Crystal record: Mg4CdHgZn2Se8 (Pm)

This crystal was built from Mg2HgZnS4 (R3m; itself made from ZnS by substitution) by replacing S by Se, then replacing 50% of the Hg by Cd in an ordered pattern.

VASP relaxed the cell in HSE06, with PBE PAW potentials (Mg, Zn, Se, Cd, Hg), a 450 eV cutoff, Gaussian smearing of 0.02 eV, 25% exact exchange screened at 0.2 1/Å, and energies, forces and stresses corrected to twice the k-points along each axis by r2SCAN's change. That geometry also served for G0W0@r2SCAN (VASP).

Computing times, on virtual CPUs of a shared Intel Xeon server
Method | k-points | One run
HSE06 (VASP) | 3×2×1 | 4.1 min on 4 CPUs
r2SCAN (VASP) | 6×4×2 | 5.8 min on 6 CPUs
r2SCAN50 (VASP) | 4×2×1 | 3.6 min on 8 CPUs
G0W0@r2SCAN (VASP) | 3×2×1 | 35 min on 16 CPUs
evGW0@PBEsol (VASP) | 3×2×1 | 37 min on 16 CPUs
One run is the wall time to compute the 16-atom cell from scratch, at fixed geometry with those k-points, plus any analysis of its bands, orbitals and charges, which differs between methods. Semilocal runs correct the energies, forces and stresses of HSE06 (VASP) for a coarse k-mesh, and a single run's time leaves them out.

The G0W0@r2SCAN gap is rough, as its basis and k-mesh aren't fully converged. Spin-orbit coupling is left out of the properties listed below, though the crystal holds Hg. The HSE06 k-mesh is coarse, which can put its gap about 0.1 eV off.

The crystal is monoclinic (Pm). Its primitive cell in POSCAR format:
Mg4CdHgZn2Se8
1.0
-2.0975 -3.633 0
-6.2893 3.6311 0.0007
2.0975 -1.211 -13.7574
Mg Se Zn Cd Hg
4 8 2 1 1
Direct
0.5 0.9986 0.4956
0 0.4986 0.4955
0 0.2487 0.745
0.5 0.7484 0.7454
0 0.0664 0.1995
0.5 0.5666 0.2005
0 0.8114 0.4337
0.5 0.3113 0.4337
0.5 0.0609 0.6824
0 0.5611 0.6824
0 0.3089 0.9317
0.5 0.8125 0.932
0 0.7518 0.2541
0.5 0.2502 0.2542
0 0.0017 0.0067
0.5 0.5028 0.0076

At 0 K, the machine-learned potential MACE-MPA-0 finds no imaginary vibration in a supercell of 32 atoms.

Property | Method and value
Band gap (eV) | HSE06 gives 1.88, G0W0@r2SCAN gives 2.04
Formation energy (eV/atom) | HSE06 gives −1.044
Volume per atom (Å³) | HSE06 gives 26.20

In HSE06 the gap is direct in this ordered cell; the valence edge is mainly Se p; the conduction edge is mainly Se s and Zn s. The self-consistent evGW0@PBEsol in the program VASP gives a band gap of 1.83 eV. r2SCAN50 typically makes a semiconductor's gap 2.2 eV too wide. The hybrid r2SCAN50 in the program VASP disagrees on the band gap, giving 4.24 eV. PBEsol in the program VASP disagrees on the band gap, giving 0.85 eV.